Relaxed structures: PdNiGeSi

Films of PdNiGeSi with (100) faces were cut to different thicknesses. Each has the bulk's composition, and bare surfaces. Indices refer to the conventional cell of the ordered crystal (Pmn21). The in-plane lattice was held at the bulk's, and all atoms relaxed.

The (100) surface of PdNiGeSi (Pmn21), 5.0 Å film, relaxed in PBE (VASP):
12
Lattice="5.7127 0 0 0 6.0276 0 0 0 16.3606" pbc="T T F"
Pd 4.113 1.88 6.495
Ge 0.427 3.265 6.545
Si 3.224 5.685 6.68
Ni 1.475 1.165 6.868
Ge 5.323 0.464 8.18
Si 2.574 2.64 8.18
Ni 4.261 4.215 8.18
Pd 1.471 4.856 8.18
Ni 1.475 1.165 9.492
Si 3.224 5.685 9.68
Ge 0.427 3.265 9.816
Pd 4.113 1.88 9.866

The (100) surface of PdNiGeSi (Pmn21), 6.7 Å film, relaxed in PBE (VASP):
16
Lattice="5.7127 0 0 0 6.0276 0 0 0 18.0409" pbc="T T F"
Ge 0.432 3.314 6.499
Pd 4.143 1.89 6.561
Si 3.26 5.677 6.699
Ni 1.488 1.156 6.819
Ge 5.381 0.413 8.116
Si 2.5 2.599 8.166
Ni 4.238 4.204 8.208
Pd 1.523 4.858 8.202
Ni 1.475 1.19 9.833
Pd 4.19 1.844 9.839
Ge 0.332 3.427 9.925
Si 3.213 5.612 9.875
Ni 4.225 4.17 11.222
Si 2.453 2.663 11.342
Ge 5.281 0.3 11.542
Pd 1.57 4.904 11.48

The (100) surface of PdNiGeSi (Pmn21), 8.4 Å film, relaxed in PBE (VASP):
20
Lattice="5.7127 0 0 0 6.0276 0 0 0 19.7212" pbc="T T F"
Ge 0.447 3.323 6.44
Pd 4.136 1.906 6.585
Si 3.242 5.69 6.683
Ni 1.468 1.146 6.794
Ge 5.376 0.424 8.126
Si 2.456 2.586 8.169
Ni 4.225 4.211 8.192
Pd 1.52 4.862 8.205
Ni 1.488 1.164 9.861
Pd 4.136 1.869 9.861
Ge 0.329 3.388 9.861
Si 3.264 5.557 9.861
Ni 4.225 4.211 11.529
Pd 1.52 4.862 11.516
Ge 5.376 0.424 11.595
Si 2.456 2.586 11.552
Ni 1.468 1.146 12.927
Si 3.242 5.69 13.039
Pd 4.136 1.906 13.137
Ge 0.447 3.323 13.281

The (100) surface of PdNiGeSi (Pmn21), 10.1 Å film, relaxed in PBE (VASP):
24
Lattice="5.7127 0 0 0 6.0276 0 0 0 21.4015" pbc="T T F"
Ge 0.474 3.319 6.441
Pd 4.164 1.899 6.573
Si 3.254 5.689 6.672
Ni 1.485 1.146 6.828
Ge 5.38 0.433 8.149
Si 2.499 2.598 8.158
Ni 4.255 4.209 8.161
Pd 1.537 4.864 8.218
Ni 1.501 1.169 9.837
Pd 4.134 1.883 9.892
Ge 0.322 3.412 9.862
Si 3.311 5.544 9.856
Ge 5.391 0.398 11.54
Si 2.401 2.53 11.546
Pd 1.579 4.897 11.509
Ni 4.212 4.182 11.564
Ni 1.458 1.195 13.24
Pd 4.176 1.85 13.183
Si 3.213 5.612 13.243
Ge 0.333 3.447 13.253
Ni 4.228 4.16 14.573
Si 2.459 2.676 14.729
Pd 1.549 4.913 14.828
Ge 5.239 0.305 14.961
